Triclinic VRhMn2Se8 from first principles

VRhMn2Se8 was derived from CrMnSe4 (C2/m) by replacing Cr by Rh, then replacing 50% of the Rh by V in an ordered pattern.

Method
We optimised the atoms and lattice with plane-wave rev-vdW-DF2 in VASP, keeping the symmetry. We then ran r2SCAN+rVV10 (VASP) and BEEF-vdW (VASP) on the result.

Computing times, on virtual CPUs of a shared Intel Xeon server
Method | k-points | One run
rev-vdW-DF2 (VASP) | 6×6×5 | not given
BEEF-vdW (VASP) | 6×6×5 | not given
r2SCAN+rVV10 (VASP) | 6×6×5 | not given
HSE06 (VASP) | 3×3×3 | not given
PBEsol+DMFT (w2dynamics) | 6×6×6 | 22 min on 16 CPUs
One run is the wall time to compute the 12-atom cell from scratch, at fixed geometry with those k-points, plus any analysis of its bands, orbitals and charges, which differs between methods. DMFT's k-points and times are for primitive cells, which can have fewer atoms, and one run covers its bands and all the iterations of its loop.

A machine-learned potential finds that this structure, once disturbed, distorts and gains at least 32 meV per atom. The formation energy's elemental references include antiferromagnetic fcc Mn. BEEF-vdW is a GGA with nonlocal correlation for dispersion forces, fitted with surface chemistry in mind. The density of states is a broadened average over interpolated bands, and can be 20% or more from the value at the Fermi level itself. The spins were started parallel, and another order may lie lower.

Structure
The crystal is triclinic (P-1). Its primitive cell in POSCAR format:
VRhMn2Se8
1.0
-3.6463 -1.7448 -5.3009
-6.4029 1.725 0.1368
2.7704 3.4845 -5.4402
V Rh Mn Se
1 1 2 8
Direct
0.5 0.5 0
0 0 0.5
0 0 0
0.5 0.5 0.5
0.5352 0.209 0.6655
0.037 0.7051 0.1627
0.4648 0.791 0.3345
0.963 0.2949 0.8373
0.4593 0.7954 0.8326
0.9568 0.2958 0.3317
0.5407 0.2046 0.1674
0.0432 0.7042 0.6683

Properties
Property | Method and value
Formation energy (eV/atom) | rev-vdW-DF2 gives −0.479
Spin moment per atom (μB) | rev-vdW-DF2 gives 0.53, r2SCAN+rVV10 gives 0.53, BEEF-vdW gives 0.53
Volume per atom (Å³) | rev-vdW-DF2 gives 19.97
Density of states within 0.4 eV of E_F (states/eV per atom) | rev-vdW-DF2 gives 0.58, r2SCAN+rVV10 gives 0.44, BEEF-vdW gives 0.53

It has no band gap in rev-vdW-DF2, and the states at the Fermi level are mainly Se p and V d. Dynamical mean-field theory (PBEsol+DMFT in w2dynamics; U = 6 eV and J = 0.76 eV on Mn d; U = 4.5 eV and J = 0.67 eV on Rh d; U = 4.9 eV and J = 0.64 eV on V d; a static U of 3 eV on Se p) describes the paramagnet at 600 K. Such results depend on U and J, and some true Mott insulators stay metals. The paramagnet is a metal whose carriers scatter off the localised d electrons of Mn, so no mass enhancement is given. It has unscreened d moments of up to 3.0 μB.